Ba4Sn2TiRuO12 (I4/mmm)

Ba4Sn2TiRuO12 was modelled from Pb2HfTiO6 (P4/mmm; itself made from PbTiO3 by substitution) by replacing Hf by Sn, then replacing Pb by Ba, then replacing 50% of the Ti by Ru in an ordered pattern.

We optimised the atoms and lattice with plane-wave PBEsol in VASP, keeping the symmetry. We then ran r2SCAN (VASP) on the result. For comparison we relaxed it with the machine-learned potential MACE-MPA-0.

Computing times, on virtual CPUs of a shared server
Method | k-points | One run
PBEsol (VASP) | 5×5×5 | 2.6 min on 12 CPUs
r2SCAN (VASP) | 5×5×5 | 5.4 min on 12 CPUs
MACE-MPA-0 | n/a | under 1 s on 1 CPU
One run is the wall time to compute the 20-atom cell from scratch, at fixed geometry with those k-points, plus any analysis of its bands, orbitals and charges, which differs between methods.

PBEsol often misses the gap of magnetic compounds like this one. The spins were started parallel, and another order may lie lower.

The crystal is tetragonal (I4/mmm). Its primitive cell in extended XYZ format, in Å:
20
Lattice="-4.0599 0 -4.0599 -4.0599 0 4.0599 4.0599 8.1424 0" pbc="T T T"
O -4.074 0 2.03
O -4.046 0 -2.03
O -6.09 0 0.014
O -2.03 0 -0.014
O -2.03 6.181 2.03
O -2.03 6.163 -2.03
O 0 4.071 -2.03
O 0 4.071 2.03
O 2.03 4.071 0
O -2.03 4.071 0
O -2.03 1.979 2.03
O -2.03 1.961 -2.03
Ru -2.03 0 2.03
Ti -2.03 0 -2.03
Sn -2.03 4.091 2.03
Sn -2.03 4.052 -2.03
Ba 0 6.18 0
Ba -4.06 6.18 0
Ba 0 1.962 0
Ba -4.06 1.962 0

Property | PBEsol | MACE-MPA-0 | r2SCAN
Formation energy (eV/atom) | −2.412 | −2.434 | n/a
Spin moment per atom (μB) | 0.10 | n/a | 0.10
Volume per atom (Å³) | 13.42 | 13.98 | n/a
Bulk modulus (GPa) | n/a | 141 | n/a

It has no band gap in PBEsol, and the states at the Fermi level are mainly Ru d and O p.

At 0 K, MACE-MPA-0 finds it unstable, with imaginary vibration at the zone centre (down to 149i cm⁻¹).